Relaxed structures: CdZn4O5

In CdZn4O5, a fraction x of the Zn atoms was replaced by Mg. Every composition used one cell of 10 atoms with 4 of these sites, and the atoms and the lattice relaxed.

CdZn4O5 (Cm), relaxed in PBE (Quantum ESPRESSO):
{"group": "Cm", "cell": {"a": 11.072, "b": 3.322, "c": 8.193, "beta": 119.48}, "sites": [["Cd", "2a", 0.1973, 0, 0.7964], ["O", "2a", 0.1061, 0.5, 0.1465], ["O", "2a", 0.192, 0, 0.5231], ["O", "2a", 0.319, 0.5, 0.9809], ["O", "2a", 0.4044, 0, 0.3583], ["O", "2a", 0.4804, 0.5, 0.7452], ["Zn", "2a", 0.0066, 0, 0.0061], ["Zn", "2a", 0.0946, 0.5, 0.3841], ["Zn", "2a", 0.307, 0.5, 0.2144], ["Zn", "2a", 0.3927, 0, 0.595]]}

CdMgZn3O5 (Cm), relaxed in PBE (Quantum ESPRESSO):
{"group": "Cm", "cell": {"a": 11.066, "b": 3.327, "c": 8.187, "beta": 119.73}, "sites": [["Cd", "2a", 0.1969, 0, 0.7959], ["Mg", "2a", 0.007, 0, 0.0076], ["O", "2a", 0.1042, 0.5, 0.1441], ["O", "2a", 0.1924, 0, 0.5229], ["O", "2a", 0.32, 0.5, 0.9811], ["O", "2a", 0.4044, 0, 0.3581], ["O", "2a", 0.4808, 0.5, 0.7479], ["Zn", "2a", 0.095, 0.5, 0.3834], ["Zn", "2a", 0.3054, 0.5, 0.2133], ["Zn", "2a", 0.394, 0, 0.5956]]}

CdMg4O5 (Cm), relaxed in PBE (Quantum ESPRESSO) (doubtful):
{"group": "Cm", "cell": {"a": 11.066, "b": 3.322, "c": 8.182, "beta": 119.74}, "sites": [["Cd", "2a", 0.1978, 0, 0.7955], ["Mg", "2a", 0.007, 0, 0.0051], ["Mg", "2a", 0.0941, 0.5, 0.386], ["Mg", "2a", 0.3051, 0.5, 0.2133], ["Mg", "2a", 0.394, 0, 0.5957], ["O", "2a", 0.1051, 0.5, 0.1473], ["O", "2a", 0.193, 0, 0.5216], ["O", "2a", 0.3207, 0.5, 0.983], ["O", "2a", 0.4031, 0, 0.3576], ["O", "2a", 0.4802, 0.5, 0.7448]]}
